Relaxed structures: WMoPt4

The outermost plane of Mo on both faces of a (110) film of WMoPt4 was replaced by Ti, V or Fe. The film has 24 atoms in its cell. They relaxed, at the in-plane lattice that an earlier step gave it.

A (110) film of WMoPt4, about 8 Å thick, relaxed in PBEsol:
24
Lattice="11.8904 0 0 0 3.8946 0 0 0 18.8418" pbc="T T F"
Pt 1.919 0 6.532
Pt 9.971 0 6.532
Mo 5.945 0 6.629
W 0 1.947 6.583
Pt 3.956 1.947 6.563
Pt 7.934 1.947 6.563
W 0 0 8.338
Mo 5.945 1.947 8.296
Pt 4.043 0 8.462
Pt 7.847 0 8.462
Pt 1.898 1.947 8.464
Pt 9.993 1.947 8.464
Pt 1.898 0 10.378
Pt 9.993 0 10.378
Pt 4.043 1.947 10.38
Pt 7.847 1.947 10.38
Mo 5.945 0 10.545
W 0 1.947 10.504
Mo 5.945 1.947 12.212
W 0 0 12.259
Pt 3.956 0 12.279
Pt 7.934 0 12.279
Pt 1.919 1.947 12.31
Pt 9.971 1.947 12.31

A (110) film of WMoPt4, about 8 Å thick, relaxed in r2SCAN:
24
Lattice="11.8904 0 0 0 3.8946 0 0 0 18.8418" pbc="T T F"
Pt 1.901 0 6.485
Pt 9.99 0 6.485
W 0 1.947 6.55
Pt 3.955 1.947 6.52
Pt 7.936 1.947 6.52
Mo 5.945 0 6.597
W 0 0 8.316
Mo 5.945 1.947 8.261
Pt 4.046 0 8.452
Pt 7.845 0 8.452
Pt 1.893 1.947 8.456
Pt 9.997 1.947 8.456
Pt 1.893 0 10.386
Pt 9.997 0 10.386
Pt 4.046 1.947 10.389
Pt 7.845 1.947 10.389
W 0 1.947 10.526
Mo 5.945 0 10.581
Mo 5.945 1.947 12.244
W 0 0 12.292
Pt 3.955 0 12.322
Pt 7.936 0 12.322
Pt 1.901 1.947 12.357
Pt 9.99 1.947 12.357

A (110) film of WMoPt4, about 8 Å thick, with Ti for the outermost Mo, relaxed in PBEsol:
24
Lattice="11.8904 0 0 0 3.8946 0 0 0 18.777" pbc="T T F"
Pt 1.937 0 6.5
Ti 5.945 0 6.462
Pt 9.953 0 6.5
Pt 4.059 1.947 6.513
Pt 7.831 1.947 6.513
W 0 1.947 6.584
W 0 0 8.324
Pt 4.062 0 8.389
Pt 7.828 0 8.389
Pt 1.915 1.947 8.423
Pt 9.975 1.947 8.423
Mo 5.945 1.947 8.486
Mo 5.945 0 10.291
Pt 1.915 0 10.355
Pt 9.975 0 10.355
Pt 4.062 1.947 10.388
Pt 7.828 1.947 10.388
W 0 1.947 10.453
W 0 0 12.193
Pt 4.059 0 12.264
Pt 7.831 0 12.264
Pt 1.937 1.947 12.277
Ti 5.945 1.947 12.315
Pt 9.953 1.947 12.277

A (110) film of WMoPt4, about 8 Å thick, with Ti for the outermost Mo, relaxed in r2SCAN:
24
Lattice="11.8904 0 0 0 3.8946 0 0 0 18.777" pbc="T T F"
Ti 5.945 0 6.389
Pt 1.919 0 6.45
Pt 9.971 0 6.45
Pt 4.113 1.947 6.45
Pt 7.778 1.947 6.45
W 0 1.947 6.561
W 0 0 8.306
Pt 4.059 0 8.364
Pt 7.832 0 8.364
Pt 1.918 1.947 8.411
Pt 9.973 1.947 8.411
Mo 5.945 1.947 8.508
Mo 5.945 0 10.269
Pt 1.918 0 10.366
Pt 9.973 0 10.366
Pt 4.059 1.947 10.413
Pt 7.832 1.947 10.413
W 0 1.947 10.471
W 0 0 12.216
Pt 4.113 0 12.327
Pt 7.778 0 12.327
Pt 1.919 1.947 12.327
Pt 9.971 1.947 12.327
Ti 5.945 1.947 12.388

A (110) film of WMoPt4, about 8 Å thick, with V for the outermost Mo, relaxed in PBEsol:
24
Lattice="11.8904 0 0 0 3.8946 0 0 0 18.777" pbc="T T F"
Pt 1.92 0 6.503
Pt 9.971 0 6.503
Pt 4.024 1.947 6.547
Pt 7.866 1.947 6.547
W 0 1.947 6.566
V 5.945 0 6.677
W 0 0 8.324
Mo 5.945 1.947 8.347
Pt 4.047 0 8.416
Pt 7.843 0 8.416
Pt 1.907 1.947 8.425
Pt 9.983 1.947 8.425
Pt 1.907 0 10.352
Mo 5.945 0 10.43
Pt 9.983 0 10.352
Pt 4.047 1.947 10.361
Pt 7.843 1.947 10.361
W 0 1.947 10.453
V 5.945 1.947 12.1
W 0 0 12.211
Pt 4.024 0 12.23
Pt 7.866 0 12.23
Pt 1.92 1.947 12.274
Pt 9.971 1.947 12.274

A (110) film of WMoPt4, about 8 Å thick, with V for the outermost Mo, relaxed in r2SCAN:
24
Lattice="11.8904 0 0 0 3.8946 0 0 0 18.777" pbc="T T F"
Pt 1.9 0 6.457
Pt 9.99 0 6.457
W 0 1.947 6.538
Pt 4.04 1.947 6.504
Pt 7.85 1.947 6.504
V 5.945 0 6.657
W 0 0 8.304
Mo 5.945 1.947 8.325
Pt 4.043 0 8.404
Pt 7.847 0 8.404
Pt 1.905 1.947 8.415
Pt 9.986 1.947 8.415
Pt 1.905 0 10.362
Pt 9.986 0 10.362
Pt 4.043 1.947 10.373
Pt 7.847 1.947 10.373
Mo 5.945 0 10.452
W 0 1.947 10.473
V 5.945 1.947 12.12
W 0 0 12.239
Pt 4.04 0 12.273
Pt 7.85 0 12.273
Pt 1.9 1.947 12.32
Pt 9.99 1.947 12.32

A (110) film of WMoPt4, about 8 Å thick, with Fe for the outermost Mo, spin-polarized, relaxed in PBEsol:
24
Lattice="11.8904 0 0 0 3.8946 0 0 0 18.777" pbc="T T F"
Pt 1.93 0 6.521
Pt 9.961 0 6.521
Fe 5.945 0 6.639
W 0 1.947 6.561
Pt 4.008 1.947 6.57
Pt 7.882 1.947 6.57
W 0 0 8.321
Pt 4.058 0 8.422
Pt 7.832 0 8.422
Pt 1.896 1.947 8.432
Mo 5.945 1.947 8.358
Pt 9.995 1.947 8.432
Pt 1.896 0 10.345
Pt 9.995 0 10.345
Mo 5.945 0 10.419
Pt 4.058 1.947 10.355
Pt 7.832 1.947 10.355
W 0 1.947 10.456
Fe 5.945 1.947 12.138
W 0 0 12.216
Pt 4.008 0 12.207
Pt 7.882 0 12.207
Pt 1.93 1.947 12.256
Pt 9.961 1.947 12.256

A (110) film of WMoPt4, about 8 Å thick, with Fe for the outermost Mo, spin-polarized, relaxed in r2SCAN (doubtful):
24
Lattice="11.8904 0 0 0 3.8946 0 0 0 18.777" pbc="T T F"
Pt 1.919 0 6.473
Fe 5.945 0 6.515
Pt 9.971 0 6.473
W 0 1.947 6.549
Pt 4.065 1.947 6.515
Pt 7.825 1.947 6.515
W 0 0 8.302
Pt 4.05 0 8.393
Pt 7.841 0 8.393
Pt 1.901 1.947 8.418
Mo 5.945 1.947 8.45
Pt 9.99 1.947 8.418
Mo 5.945 0 10.327
Pt 1.901 0 10.359
Pt 9.99 0 10.359
Pt 4.05 1.947 10.384
Pt 7.841 1.947 10.384
W 0 1.947 10.475
W 0 0 12.228
Pt 4.065 0 12.262
Pt 7.825 0 12.262
Pt 1.919 1.947 12.304
Fe 5.945 1.947 12.262
Pt 9.971 1.947 12.304
